Magnetic moments of Mn2V3O8 (P63mc)

The starting structure is that of Mg2Co3O8 (P63mc), with Co replaced by V, and Mg replaced by Mn.

Method
VASP relaxed the atoms and the lattice in PBE+U, with PBE PAW potentials (O, V_pv, Mn_pv), a 520 eV cutoff, Gaussian smearing of 0.05 eV, U = 3.25 eV on V d, U = 3.9 eV on Mn d and 5×5×2 k-points along the computed cell's own vectors. r2SCAN was run once at that geometry, with no U, from the same starting spins. The spins are collinear and spin–orbit coupling is left out, so no moment has an orbital part. An atom's moment is the part within a sphere round it, so the atoms' moments needn't add up to the cell's. In a test, such moments on V to Ni lay typically 0.2 to 0.4 μB from measured ordered moments. In a test, a search of spin orders like the one below ended with antiparallel spins for three in four known antiferromagnets, and with parallel ones for seven in eight ferromagnets.

Computing times, on virtual CPUs of a shared server
Method | k-points | Work | Runs | Total CPU time
PBE+U (VASP) | 5×5×2 | 1 cell of 26 atoms, relaxed | 4 | 3.2 h
r2SCAN (VASP) | 5×5×2 | 1 cell of 26 atoms, fixed geometry | 1 | 84 min
A total includes any relaxation, mostly from another method's geometry, and further runs for band edges, spin states, other properties or references, whose cells and meshes can differ.

A machine-learned potential finds that the relaxed structure, once disturbed, distorts and gains about 6 meV per atom or more. The PBE+U formation energy is against the pure elements, each relaxed by the same method but with no U on V or Mn. It includes the fitted corrections of Wang et al. (2021) that the Materials Project uses: −0.687 eV for each O, −1.700 eV for each V and −1.668 eV for each Mn. In a test on known compounds, such values lay typically 0.05 eV per atom from measured enthalpies, and over 0.18 in one case of ten. It doesn't show whether the crystal is stable against other compounds.

Structure
The crystal is hexagonal, P63mc (No. 186), with a = 5.974 Å, c = 9.825 Å. These and the sites are of the conventional cell, and the computed one has 26 atoms.

Element | Site | Position | Spin moment in PBE+U (μB) | Spin moment in r2SCAN (μB)
O | 6c | 0.3245, 0.1622, 0.1497 | −0.05 | −0.05
O | 6c | 0.0391, 0.5196, 0.3586 | −0.02 | 0.00
O | 2a | 0, 0, 0.3508 | 0.00 | 0.01
O | 2b | 1/3, 2/3, 0.1363 | 0.00 | 0.01
V | 6c | 0.1624, 0.3248, 0.2438 | 1.17 | 1.22
Mn | 2b | 2/3, 1/3, 0.0256 | 4.57 | 4.40
Mn | 2b | 2/3, 1/3, 0.4246 | 4.55 | 4.40

Results
Net spin moment of the 26-atom cell: PBE+U gives 26.00 μB, r2SCAN gives 26.00 μB
Formation energy: PBE+U gives −2.343 eV/atom
Volume: PBE+U gives 11.68 Å³ per atom

In PBE+U the state given has parallel spins, and a gap at the computed k-points. Its spins started with sizes of 3 μB on V and 5 μB on Mn. The crystal was first relaxed from a start with parallel spins, and two other patterns of signs were then tried at that geometry. The first state is the one given. The nearest other had antiparallel spins that don't cancel, with a net moment of 14.00 μB for this cell, and lay 12 meV per atom of Mn or V above it. An order that wasn't tried may lie lower. The relaxation kept the symmetry of the atoms and their starting spins. Any distortions of under 0.02 Å were then averaged out.